Relaxed structures: Ti4CoAlN2

A uniaxial stress strained Ti4CoAlN2 along [0001]. Positive strain is tensile. Indices refer to the conventional cell of the ordered crystal (P-6m2). The atoms and the rest of the lattice relaxed, so that the only stress is the imposed one.

Ti4CoAlN2 (P-6m2), relaxed in WC (SIESTA):
{"group": "P-6m2", "cell": {"a": 2.939, "c": 13.031}, "sites": [["Al", "1b", 0, 0, 0.5], ["Co", "1c", "1/3", "2/3", 0], ["N", "2i", "2/3", "1/3", 0.2377], ["Ti", "2g", 0, 0, 0.1448], ["Ti", "2h", "1/3", "2/3", 0.3275]]}

Ti4CoAlN2 (P-6m2), -3% uniaxial strain along [0001], relaxed in r2SCAN (VASP):
{"group": "P-6m2", "cell": {"a": 2.974, "c": 12.667}, "sites": [["Al", "1b", 0, 0, 0.5], ["Co", "1c", "1/3", "2/3", 0], ["N", "2i", "2/3", "1/3", 0.2381], ["Ti", "2g", 0, 0, 0.1429], ["Ti", "2h", "1/3", "2/3", 0.3292]]}

Ti4CoAlN2 (P-6m2), -3% uniaxial strain along [0001], relaxed in PBEsol (VASP):
{"group": "P-6m2", "cell": {"a": 2.954, "c": 12.587}, "sites": [["Al", "1b", 0, 0, 0.5], ["Co", "1c", "1/3", "2/3", 0], ["N", "2i", "2/3", "1/3", 0.238], ["Ti", "2g", 0, 0, 0.1438], ["Ti", "2h", "1/3", "2/3", 0.3283]]}

Ti4CoAlN2 (P-6m2), -3% uniaxial strain along [0001], relaxed in WC (SIESTA):
{"group": "P-6m2", "cell": {"a": 2.96, "c": 12.641}, "sites": [["Al", "1b", 0, 0, 0.5], ["Co", "1c", "1/3", "2/3", 0], ["N", "2i", "2/3", "1/3", 0.2379], ["Ti", "2g", 0, 0, 0.1435], ["Ti", "2h", "1/3", "2/3", 0.3283]]}

Ti4CoAlN2 (P-6m2), -1.5% uniaxial strain along [0001], relaxed in r2SCAN (VASP):
{"group": "P-6m2", "cell": {"a": 2.962, "c": 12.862}, "sites": [["Al", "1b", 0, 0, 0.5], ["Co", "1c", "1/3", "2/3", 0], ["N", "2i", "2/3", "1/3", 0.2381], ["Ti", "2g", 0, 0, 0.1438], ["Ti", "2h", "1/3", "2/3", 0.3289]]}

Ti4CoAlN2 (P-6m2), -1.5% uniaxial strain along [0001], relaxed in PBEsol (VASP):
{"group": "P-6m2", "cell": {"a": 2.942, "c": 12.782}, "sites": [["Al", "1b", 0, 0, 0.5], ["Co", "1c", "1/3", "2/3", 0], ["N", "2i", "2/3", "1/3", 0.238], ["Ti", "2g", 0, 0, 0.1446], ["Ti", "2h", "1/3", "2/3", 0.328]]}

Ti4CoAlN2 (P-6m2), -1.5% uniaxial strain along [0001], relaxed in WC (SIESTA):
{"group": "P-6m2", "cell": {"a": 2.949, "c": 12.836}, "sites": [["Al", "1b", 0, 0, 0.5], ["Co", "1c", "1/3", "2/3", 0], ["N", "2i", "2/3", "1/3", 0.2378], ["Ti", "2g", 0, 0, 0.1442], ["Ti", "2h", "1/3", "2/3", 0.3279]]}

Ti4CoAlN2 (P-6m2), +1.5% uniaxial strain along [0001], relaxed in r2SCAN (VASP):
{"group": "P-6m2", "cell": {"a": 2.942, "c": 13.254}, "sites": [["Al", "1b", 0, 0, 0.5], ["Co", "1c", "1/3", "2/3", 0], ["N", "2i", "2/3", "1/3", 0.2379], ["Ti", "2g", 0, 0, 0.1453], ["Ti", "2h", "1/3", "2/3", 0.3281]]}

Ti4CoAlN2 (P-6m2), +1.5% uniaxial strain along [0001], relaxed in PBEsol (VASP):
{"group": "P-6m2", "cell": {"a": 2.922, "c": 13.171}, "sites": [["Al", "1b", 0, 0, 0.5], ["Co", "1c", "1/3", "2/3", 0], ["N", "2i", "2/3", "1/3", 0.2378], ["Ti", "2g", 0, 0, 0.1459], ["Ti", "2h", "1/3", "2/3", 0.3271]]}

Ti4CoAlN2 (P-6m2), +1.5% uniaxial strain along [0001], relaxed in WC (SIESTA):
{"group": "P-6m2", "cell": {"a": 2.928, "c": 13.227}, "sites": [["Al", "1b", 0, 0, 0.5], ["Co", "1c", "1/3", "2/3", 0], ["N", "2i", "2/3", "1/3", 0.2374], ["Ti", "2g", 0, 0, 0.1452], ["Ti", "2h", "1/3", "2/3", 0.3269]]}

Ti4CoAlN2 (P-6m2), +3% uniaxial strain along [0001], relaxed in r2SCAN (VASP):
{"group": "P-6m2", "cell": {"a": 2.933, "c": 13.45}, "sites": [["Al", "1b", 0, 0, 0.5], ["Co", "1c", "1/3", "2/3", 0], ["N", "2i", "2/3", "1/3", 0.2377], ["Ti", "2g", 0, 0, 0.1459], ["Ti", "2h", "1/3", "2/3", 0.3276]]}

Ti4CoAlN2 (P-6m2), +3% uniaxial strain along [0001], relaxed in PBEsol (VASP):
{"group": "P-6m2", "cell": {"a": 2.912, "c": 13.365}, "sites": [["Al", "1b", 0, 0, 0.5], ["Co", "1c", "1/3", "2/3", 0], ["N", "2i", "2/3", "1/3", 0.2376], ["Ti", "2g", 0, 0, 0.1464], ["Ti", "2h", "1/3", "2/3", 0.3266]]}

Ti4CoAlN2 (P-6m2), +3% uniaxial strain along [0001], relaxed in WC (SIESTA):
{"group": "P-6m2", "cell": {"a": 2.919, "c": 13.423}, "sites": [["Al", "1b", 0, 0, 0.5], ["Co", "1c", "1/3", "2/3", 0], ["N", "2i", "2/3", "1/3", 0.2373], ["Ti", "2g", 0, 0, 0.1459], ["Ti", "2h", "1/3", "2/3", 0.3264]]}

Ti4CoAlN2 (P-6m2), +3% uniaxial strain along [0001], other dimensions held, relaxed in r2SCAN (VASP):
{"group": "P-6m2", "cell": {"a": 2.951, "c": 13.45}, "sites": [["Al", "1b", 0, 0, 0.5], ["Co", "1c", "1/3", "2/3", 0], ["N", "2i", "2/3", "1/3", 0.2377], ["Ti", "2g", 0, 0, 0.1459], ["Ti", "2h", "1/3", "2/3", 0.3272]]}

Ti4CoAlN2 (P-6m2), +3% uniaxial strain along [0001], other dimensions held, relaxed in PBEsol (VASP):
{"group": "P-6m2", "cell": {"a": 2.932, "c": 13.365}, "sites": [["Al", "1b", 0, 0, 0.5], ["Co", "1c", "1/3", "2/3", 0], ["N", "2i", "2/3", "1/3", 0.2376], ["Ti", "2g", 0, 0, 0.1465], ["Ti", "2h", "1/3", "2/3", 0.3261]]}

Ti4CoAlN2 (P-6m2), +3% uniaxial strain along [0001], other dimensions held, relaxed in WC (SIESTA):
{"group": "P-6m2", "cell": {"a": 2.939, "c": 13.423}, "sites": [["Al", "1b", 0, 0, 0.5], ["Co", "1c", "1/3", "2/3", 0], ["N", "2i", "2/3", "1/3", 0.2372], ["Ti", "2g", 0, 0, 0.146], ["Ti", "2h", "1/3", "2/3", 0.3259]]}
